Relaxed structures: Sc5Si3

In Sc5Si3, one Sc atom in 20 (8-fold site) was replaced by Ge, As or Ba. All runs used one cell of 32 atoms, in which the atoms and the lattice relaxed.

Ge substituting for Sc (8-fold site) in Sc5Si3 (P63/mcm), 1 in 20, relaxed in r2SCAN:
{"group": "P312", "cell": {"a": 7.908, "c": 11.489}, "sites": [["Ge", "1c", "1/3", "2/3", 0], ["Sc", "1d", "1/3", "2/3", 0.5], ["Sc", "1e", "2/3", "1/3", 0], ["Sc", "1f", "2/3", "1/3", 0.5], ["Sc", "2h", "1/3", "2/3", 0.2398], ["Sc", "2i", "2/3", "1/3", 0.2507], ["Sc", "6l", 0.0008, 0.2447, 0.1219], ["Sc", "6l", 0.0008, 0.2437, 0.6273], ["Si", "6l", 0.0017, 0.3954, 0.3739], ["Si", "6l", 0.3955, 0.007, 0.8754]]}

Ge substituting for Sc (8-fold site) in Sc5Si3 (P63/mcm), 1 in 20, relaxed in PBEsol:
{"group": "P312", "cell": {"a": 7.843, "c": 11.329}, "sites": [["Ge", "1c", "1/3", "2/3", 0], ["Sc", "1d", "1/3", "2/3", 0.5], ["Sc", "1e", "2/3", "1/3", 0], ["Sc", "1f", "2/3", "1/3", 0.5], ["Sc", "2h", "1/3", "2/3", 0.2404], ["Sc", "2i", "2/3", "1/3", 0.2507], ["Sc", "6l", 0.0007, 0.2439, 0.1221], ["Sc", "6l", 0.0008, 0.2434, 0.6272], ["Si", "6l", 0.0017, 0.3966, 0.3738], ["Si", "6l", 0.3969, 0.0065, 0.8758]]}

Ge substituting for Sc (8-fold site) in Sc5Si3 (P63/mcm), 1 in 20, relaxed in r2SCAN+SOC:
{"group": "P312", "cell": {"a": 7.908, "c": 11.488}, "sites": [["Ge", "1c", "1/3", "2/3", 0], ["Sc", "1d", "1/3", "2/3", 0.5], ["Sc", "1e", "2/3", "1/3", 0], ["Sc", "1f", "2/3", "1/3", 0.5], ["Sc", "2h", "1/3", "2/3", 0.2397], ["Sc", "2i", "2/3", "1/3", 0.2506], ["Sc", "6l", 0.0008, 0.2439, 0.6274], ["Sc", "6l", 0.0008, 0.2449, 0.1219], ["Si", "6l", 0.0017, 0.3953, 0.3739], ["Si", "6l", 0.3954, 0.007, 0.8754]]}

Ge substituting for Sc (8-fold site) in Sc5Si3 (P63/mcm), 1 in 20, relaxed in HSE06:
{"group": "P312", "cell": {"a": 7.889, "c": 11.483}, "sites": [["Ge", "1c", "1/3", "2/3", 0], ["Sc", "1d", "1/3", "2/3", 0.5], ["Sc", "1e", "2/3", "1/3", 0], ["Sc", "1f", "2/3", "1/3", 0.5], ["Sc", "2h", "1/3", "2/3", 0.2397], ["Sc", "2i", "2/3", "1/3", 0.2506], ["Sc", "6l", 0.0003, 0.2429, 0.1221], ["Sc", "6l", 0.0008, 0.2423, 0.6271], ["Si", "6l", 0.0016, 0.3962, 0.374], ["Si", "6l", 0.3964, 0.0065, 0.8756]]}

As substituting for Sc (8-fold site) in Sc5Si3 (P63/mcm), 1 in 20, relaxed in r2SCAN:
{"group": "P312", "cell": {"a": 7.931, "c": 11.447}, "sites": [["As", "1c", "1/3", "2/3", 0], ["Sc", "1d", "1/3", "2/3", 0.5], ["Sc", "1e", "2/3", "1/3", 0], ["Sc", "1f", "2/3", "1/3", 0.5], ["Sc", "2h", "1/3", "2/3", 0.2364], ["Sc", "2i", "2/3", "1/3", 0.2508], ["Sc", "6l", 0.001, 0.2445, 0.6279], ["Sc", "6l", 0.0024, 0.2478, 0.121], ["Si", "6l", 0.0023, 0.3955, 0.3737], ["Si", "6l", 0.395, 0.0116, 0.8733]]}

As substituting for Sc (8-fold site) in Sc5Si3 (P63/mcm), 1 in 20, relaxed in PBEsol:
{"group": "P312", "cell": {"a": 7.862, "c": 11.288}, "sites": [["As", "1c", "1/3", "2/3", 0], ["Sc", "1d", "1/3", "2/3", 0.5], ["Sc", "1e", "2/3", "1/3", 0], ["Sc", "1f", "2/3", "1/3", 0.5], ["Sc", "2h", "1/3", "2/3", 0.2374], ["Sc", "2i", "2/3", "1/3", 0.2511], ["Sc", "6l", 0.001, 0.2441, 0.6276], ["Sc", "6l", 0.0018, 0.2458, 0.1215], ["Si", "6l", 0.0022, 0.3966, 0.3735], ["Si", "6l", 0.3968, 0.01, 0.8742]]}

As substituting for Sc (8-fold site) in Sc5Si3 (P63/mcm), 1 in 20, relaxed in r2SCAN+SOC:
{"group": "P312", "cell": {"a": 7.931, "c": 11.446}, "sites": [["As", "1c", "1/3", "2/3", 0], ["Sc", "1d", "1/3", "2/3", 0.5], ["Sc", "1e", "2/3", "1/3", 0], ["Sc", "1f", "2/3", "1/3", 0.5], ["Sc", "2h", "1/3", "2/3", 0.2363], ["Sc", "2i", "2/3", "1/3", 0.2507], ["Sc", "6l", 0.0009, 0.2447, 0.628], ["Sc", "6l", 0.0024, 0.248, 0.1209], ["Si", "6l", 0.0023, 0.3955, 0.3737], ["Si", "6l", 0.395, 0.0116, 0.8733]]}

As substituting for Sc (8-fold site) in Sc5Si3 (P63/mcm), 1 in 20, relaxed in HSE06:
{"group": "P312", "cell": {"a": 7.91, "c": 11.435}, "sites": [["As", "1c", "1/3", "2/3", 0], ["Sc", "1d", "1/3", "2/3", 0.5], ["Sc", "1e", "2/3", "1/3", 0], ["Sc", "1f", "2/3", "1/3", 0.5], ["Sc", "2h", "1/3", "2/3", 0.2358], ["Sc", "2i", "2/3", "1/3", 0.2501], ["Sc", "6l", 0.0009, 0.2427, 0.628], ["Sc", "6l", 0.0017, 0.2457, 0.1211], ["Si", "6l", 0.0022, 0.3967, 0.3736], ["Si", "6l", 0.396, 0.0108, 0.874]]}

Ba substituting for Sc (8-fold site) in Sc5Si3 (P63/mcm), 1 in 20, relaxed in r2SCAN:
{"group": "P312", "cell": {"a": 7.956, "c": 11.968}, "sites": [["Ba", "1c", "1/3", "2/3", 0], ["Sc", "1d", "1/3", "2/3", 0.5], ["Sc", "1e", "2/3", "1/3", 0], ["Sc", "1f", "2/3", "1/3", 0.5], ["Sc", "2h", "1/3", "2/3", 0.2557], ["Sc", "2i", "2/3", "1/3", 0.2586], ["Sc", "6l", 0.2429, 0.0014, 0.1348], ["Sc", "6l", 0.2441, 0.0014, 0.6218], ["Si", "6l", 0.0013, 0.3947, 0.3786], ["Si", "6l", 0.3984, 0.015, 0.855]]}

Ba substituting for Sc (8-fold site) in Sc5Si3 (P63/mcm), 1 in 20, relaxed in PBEsol:
{"group": "P312", "cell": {"a": 7.894, "c": 11.736}, "sites": [["Ba", "1c", "1/3", "2/3", 0], ["Sc", "1d", "1/3", "2/3", 0.5], ["Sc", "1e", "2/3", "1/3", 0], ["Sc", "1f", "2/3", "1/3", 0.5], ["Sc", "2h", "1/3", "2/3", 0.2538], ["Sc", "2i", "2/3", "1/3", 0.2577], ["Sc", "6l", 0.2432, 0.0005, 0.1326], ["Sc", "6l", 0.2434, 0.0012, 0.6226], ["Si", "6l", 0.0013, 0.3962, 0.3778], ["Si", "6l", 0.3988, 0.0153, 0.8561]]}

Ba substituting for Sc (8-fold site) in Sc5Si3 (P63/mcm), 1 in 20, relaxed in r2SCAN+SOC:
{"group": "P312", "cell": {"a": 7.956, "c": 11.966}, "sites": [["Ba", "1c", "1/3", "2/3", 0], ["Sc", "1d", "1/3", "2/3", 0.5], ["Sc", "1e", "2/3", "1/3", 0], ["Sc", "1f", "2/3", "1/3", 0.5], ["Sc", "2h", "1/3", "2/3", 0.2557], ["Sc", "2i", "2/3", "1/3", 0.2585], ["Sc", "6l", 0.2431, 0.0014, 0.1348], ["Sc", "6l", 0.2442, 0.0014, 0.6218], ["Si", "6l", 0.0013, 0.3946, 0.3786], ["Si", "6l", 0.3983, 0.0149, 0.8551]]}

Ba substituting for Sc (8-fold site) in Sc5Si3 (P63/mcm), 1 in 20, relaxed in HSE06:
{"group": "P312", "cell": {"a": 7.936, "c": 11.941}, "sites": [["Ba", "1c", "1/3", "2/3", 0], ["Sc", "1d", "1/3", "2/3", 0.5], ["Sc", "1e", "2/3", "1/3", 0], ["Sc", "1f", "2/3", "1/3", 0.5], ["Sc", "2h", "1/3", "2/3", 0.2558], ["Sc", "2i", "2/3", "1/3", 0.2585], ["Sc", "6l", 0.2411, 0.0024, 0.1331], ["Sc", "6l", 0.2432, 0.0016, 0.6219], ["Si", "6l", 0.0012, 0.3953, 0.3787], ["Si", "6l", 0.3995, 0.0144, 0.8559]]}
